Relaxed structures: TiH2

The amount of O in TiH2 was varied, by putting it in place of one H atom in cells of 24, 12 and 6 atoms. In each cell the atoms and the lattice relaxed.

TiH2 (I4/mmm), relaxed in RPBE (VASP):
{"group": "I4/mmm", "cell": {"a": 3.228, "c": 4.227}, "sites": [["H", "4d", 0, 0.5, 0.25], ["Ti", "2a", 0, 0, 0]]}

O substituting for H in TiH2 (I4/mmm), 6.25% O, relaxed in r2SCAN (VASP):
{"group": "F-43m", "cell": {"a": 8.916}, "sites": [["H", "4a", 0, 0, 0], ["H", "4b", 0, 0, 0.5], ["H", "4d", 0.25, 0.25, 0.75], ["H", "24f", 0, 0, 0.2521], ["H", "24g", 0.0067, 0.25, 0.75], ["O", "4c", 0.25, 0.25, 0.25], ["Ti", "16e", 0.124, 0.124, 0.124], ["Ti", "16e", 0.1246, 0.1246, 0.6246]]}

O substituting for H in TiH2 (I4/mmm), 6.25% O, relaxed in PBEsol (Quantum ESPRESSO):
{"group": "F-43m", "cell": {"a": 8.845}, "sites": [["H", "4a", 0, 0, 0], ["H", "4c", 0.25, 0.25, 0.25], ["H", "4d", 0.25, 0.25, 0.75], ["H", "24f", 0, 0, 0.2433], ["H", "24g", 0.0022, 0.25, 0.75], ["O", "4b", 0, 0, 0.5], ["Ti", "16e", 0.1254, 0.1254, 0.8746], ["Ti", "16e", 0.1258, 0.1258, 0.3742]]}

O substituting for H in TiH2 (I4/mmm), 6.25% O, relaxed in RPBE (VASP):
{"group": "F-43m", "cell": {"a": 9.007}, "sites": [["H", "4a", 0, 0, 0], ["H", "4c", 0.25, 0.25, 0.25], ["H", "4d", 0.25, 0.25, 0.75], ["H", "24f", 0, 0, 0.243], ["H", "24g", 0.0021, 0.25, 0.25], ["O", "4b", 0, 0, 0.5], ["Ti", "16e", 0.1254, 0.1254, 0.1254], ["Ti", "16e", 0.126, 0.126, 0.626]]}

O substituting for H in TiH2 (I4/mmm), 6.25% O, relaxed in LDA (CP2K):
{"group": "F-43m", "cell": {"a": 8.762}, "sites": [["H", "4a", 0, 0, 0], ["H", "4b", 0, 0, 0.5], ["H", "4d", 0.25, 0.25, 0.75], ["H", "24f", 0, 0, 0.2523], ["H", "24g", 0.007, 0.25, 0.75], ["O", "4c", 0.25, 0.25, 0.25], ["Ti", "16e", 0.1242, 0.1242, 0.1242], ["Ti", "16e", 0.1245, 0.1245, 0.6245]]}

O substituting for H in TiH2 (I4/mmm), 12.5% O, relaxed in r2SCAN (VASP):
{"group": "I-42m", "cell": {"a": 4.506, "c": 8.964}, "sites": [["H", "2b", 0, 0, 0.5], ["H", "4c", 0, 0.5, 0], ["H", "4d", 0, 0.5, 0.25], ["H", "4e", 0, 0, 0.2524], ["O", "2a", 0, 0, 0], ["Ti", "8i", 0.2492, 0.2492, 0.6254]]}

O substituting for H in TiH2 (I4/mmm), 12.5% O, relaxed in PBEsol (Quantum ESPRESSO):
{"group": "I-42m", "cell": {"a": 4.47, "c": 8.891}, "sites": [["H", "2b", 0, 0, 0.5], ["H", "4c", 0, 0.5, 0], ["H", "4d", 0, 0.5, 0.25], ["H", "4e", 0, 0, 0.2519], ["O", "2a", 0, 0, 0], ["Ti", "8i", 0.2498, 0.2498, 0.6254]]}

O substituting for H in TiH2 (I4/mmm), 12.5% O, relaxed in RPBE (VASP):
{"group": "I-42m", "cell": {"a": 4.555, "c": 9.055}, "sites": [["H", "2b", 0, 0, 0.5], ["H", "4c", 0, 0.5, 0], ["H", "4d", 0, 0.5, 0.25], ["H", "4e", 0, 0, 0.2526], ["O", "2a", 0, 0, 0], ["Ti", "8i", 0.2496, 0.2496, 0.6253]]}

O substituting for H in TiH2 (I4/mmm), 12.5% O, relaxed in LDA (CP2K):
{"group": "I-42m", "cell": {"a": 4.426, "c": 8.808}, "sites": [["H", "2b", 0, 0, 0.5], ["H", "4c", 0, 0.5, 0], ["H", "4d", 0, 0.5, 0.25], ["H", "4e", 0, 0, 0.252], ["O", "2a", 0, 0, 0], ["Ti", "8i", 0.2498, 0.2498, 0.6256]]}

O substituting for H in TiH2 (I4/mmm), 25% O, relaxed in r2SCAN (VASP):
6
Lattice="-1.676 1.5425 2.2778 1.676 -1.5425 2.2778 3.1097 3.3789 0" pbc="T T T"
Ti 0.022 0.024 0
H 1.615 0.074 1.139
H -0.061 1.616 1.139
O 3.17 1.763 1.139
H 1.494 3.305 1.139
Ti 1.533 1.666 2.278

O substituting for H in TiH2 (I4/mmm), 25% O, relaxed in PBEsol (Quantum ESPRESSO):
6
Lattice="-1.6643 1.5317 2.2618 1.6643 -1.5317 2.2618 3.0805 3.3473 0" pbc="T T T"
Ti 0.019 0.021 0
H 1.602 0.071 1.131
H -0.062 1.603 1.131
O 3.143 1.745 1.131
H 1.478 3.276 1.131
Ti 1.521 1.652 2.262

O substituting for H in TiH2 (I4/mmm), 25% O, relaxed in RPBE (VASP):
6
Lattice="-1.6967 1.5615 2.3058 1.6967 -1.5615 2.3058 3.1386 3.4104 0" pbc="T T T"
Ti 0.02 0.021 0
H 1.633 0.072 1.153
H -0.064 1.633 1.153
O 3.202 1.777 1.153
H 1.506 3.339 1.153
Ti 1.55 1.684 2.306

O substituting for H in TiH2 (I4/mmm), 25% O, relaxed in LDA (CP2K):
6
Lattice="-1.6492 1.5178 2.2413 1.6492 -1.5178 2.2413 3.0454 3.3092 0" pbc="T T T"
Ti 0.019 0.02 0
H 1.586 0.068 1.121
H -0.063 1.586 1.121
O 3.109 1.723 1.121
H 1.459 3.241 1.121
Ti 1.504 1.634 2.241
